Relaxed structures: Ni7Ge

In Ni7Ge, one Ge atom in 4 was replaced by Al or Si. All runs used one cell of 32 atoms, in which the atoms and the lattice relaxed.

Ni7Ge (Fm-3m), spin-polarized, relaxed in SOGGA11 (VASP):
{"group": "Fm-3m", "cell": {"a": 7.284}, "sites": [["Ge", "4b", 0, 0, 0.5], ["Ni", "4a", 0, 0, 0], ["Ni", "24d", 0, 0.25, 0.25]]}

Al substituting for Ge in Ni7Ge (Fm-3m), 1 in 4, spin-polarized, relaxed in r2SCAN (VASP):
{"group": "Pm-3m", "cell": {"a": 7.019}, "sites": [["Al", "1b", 0.5, 0.5, 0.5], ["Ge", "3d", 0, 0, 0.5], ["Ni", "1a", 0, 0, 0], ["Ni", "3c", 0, 0.5, 0.5], ["Ni", "12i", 0, 0.2501, 0.2501], ["Ni", "12j", 0.2505, 0.2505, 0.5]]}

Al substituting for Ge in Ni7Ge (Fm-3m), 1 in 4, spin-polarized, relaxed in PBEsol (VASP):
{"group": "Pm-3m", "cell": {"a": 6.987}, "sites": [["Al", "1b", 0.5, 0.5, 0.5], ["Ge", "3d", 0, 0, 0.5], ["Ni", "1a", 0, 0, 0], ["Ni", "3c", 0, 0.5, 0.5], ["Ni", "12i", 0, 0.2501, 0.2501], ["Ni", "12j", 0.2502, 0.2502, 0.5]]}

Al substituting for Ge in Ni7Ge (Fm-3m), 1 in 4, spin-polarized, relaxed in SOGGA11 (VASP):
{"group": "Pm-3m", "cell": {"a": 7.279}, "sites": [["Al", "1b", 0.5, 0.5, 0.5], ["Ge", "3d", 0, 0, 0.5], ["Ni", "1a", 0, 0, 0], ["Ni", "3c", 0, 0.5, 0.5], ["Ni", "12i", 0, 0.2502, 0.2502], ["Ni", "12j", 0.2508, 0.2508, 0.5]]}

Si substituting for Ge in Ni7Ge (Fm-3m), 1 in 4, spin-polarized, relaxed in r2SCAN (VASP):
{"group": "Pm-3m", "cell": {"a": 7.004}, "sites": [["Ge", "3d", 0, 0, 0.5], ["Ni", "1a", 0, 0, 0], ["Ni", "3c", 0, 0.5, 0.5], ["Ni", "12i", 0, 0.2505, 0.2505], ["Ni", "12j", 0.2529, 0.2529, 0.5], ["Si", "1b", 0.5, 0.5, 0.5]]}

Si substituting for Ge in Ni7Ge (Fm-3m), 1 in 4, spin-polarized, relaxed in PBEsol (VASP):
{"group": "Pm-3m", "cell": {"a": 6.973}, "sites": [["Ge", "3d", 0, 0, 0.5], ["Ni", "1a", 0, 0, 0], ["Ni", "3c", 0, 0.5, 0.5], ["Ni", "12i", 0, 0.2506, 0.2506], ["Ni", "12j", 0.2528, 0.2528, 0.5], ["Si", "1b", 0.5, 0.5, 0.5]]}

Si substituting for Ge in Ni7Ge (Fm-3m), 1 in 4, spin-polarized, relaxed in SOGGA11 (VASP):
{"group": "Pm-3m", "cell": {"a": 7.264}, "sites": [["Ge", "3d", 0, 0, 0.5], ["Ni", "1a", 0, 0, 0], ["Ni", "3c", 0, 0.5, 0.5], ["Ni", "12i", 0, 0.2507, 0.2507], ["Ni", "12j", 0.2533, 0.2533, 0.5], ["Si", "1b", 0.5, 0.5, 0.5]]}
